Monoclinic Au2SiO3 from first principles

This crystal was derived from Cu2GeO3 (Cc) by replacing Cu by Au, then replacing Ge by Si.

We optimised the atoms and lattice with plane-wave r2SCAN in VASP, keeping the symmetry. We then ran G0W0@PBEsol (VASP) on the result. For comparison we relaxed it with PBEsol (VASP).

Computing times, on virtual CPUs of a shared AMD EPYC server
Method | k-points | One run
r2SCAN (VASP) | 5×5×5 | 6.2 min on 2 CPUs
PBEsol (VASP) | 5×5×5 | 3.8 min on 1 CPU
SCAN (VASP) | 5×5×5 | 5.8 min on 2 CPUs
TM (VASP) | 5×5×5 | 4.1 min on 2 CPUs
M05 (VASP) | 3×3×3 | 7.7 min on 16 CPUs
HSE06 (VASP) | 3×3×3 | 5.2 min on 16 CPUs
G0W0@PBEsol (VASP) | 3×3×3 | 17 min on 16 CPUs
evGW0@PBEsol (VASP) | 2×2×3 | 8.5 min on 16 CPUs
One run is the wall time to compute the 12-atom cell from scratch, at fixed geometry with those k-points, plus any analysis of its bands, orbitals and charges, which differs between methods.

The G0W0@PBEsol k-mesh misses a band edge, which was reached by a step of 0.12 eV along the r2SCAN bands. Optical values are for the mean permittivity over polarisations, from direct transitions, broadened by 0.1 eV or more, and lack excitons, local fields and phonons. They have a k-mesh of their own (8×8×8), which can leave them a few per cent off. For G0W0@PBEsol they come from the transitions of r2SCAN, all moved by the difference between the direct gaps, which can jump by a few tenths of an eV where that gap changes its k-point or its bands. The onset of absorption is not the band gap. In tests on known crystals, it was typically 23% too low in PBEsol and 8% too low in r2SCAN.

The crystal is monoclinic (Cc). Its primitive cell in fractional coordinates:
a, b, c = 6.547, 6.547, 5.007 Å; α, β, γ = 99.95°, 99.95°, 120.97°
O 0.565 0.509 0.2963
O 0.509 0.565 0.7963
O 0.8004 0.4108 0.9776
O 0.4108 0.8004 0.4776
O 0.0974 0.2957 0.3627
O 0.2957 0.0974 0.8627
Au 0.8169 0.9572 0.0502
Au 0.9572 0.8169 0.5502
Au 0.929 0.3474 0.6602
Au 0.3474 0.929 0.1602
Si 0.3801 0.5433 0.4652
Si 0.5433 0.3801 0.9652

At 0 K, the machine-learned potential MACE-MPA-0 finds no imaginary vibration in a supercell of 24 atoms.

Property | Method and value
Band gap (eV) | r2SCAN gives 1.33, G0W0@PBEsol gives 2.21, PBEsol gives 1.08
Formation energy (eV/atom) | r2SCAN gives −1.302, PBEsol gives −1.163
Volume per atom (Å³) | r2SCAN gives 14.36, PBEsol gives 14.09
Onset of strong absorption (10 per μm), in eV | r2SCAN gives 3.05, G0W0@PBEsol gives 3.91, PBEsol gives 2.69

In r2SCAN the gap is indirect; the valence edge is mainly Au d. The self-consistent evGW0@PBEsol in the program VASP gives a band gap of 2.42 eV. M05 typically makes a semiconductor's gap 0.8 eV too wide. The hybrid M05 in the program VASP disagrees on the band gap, giving 3.35 eV.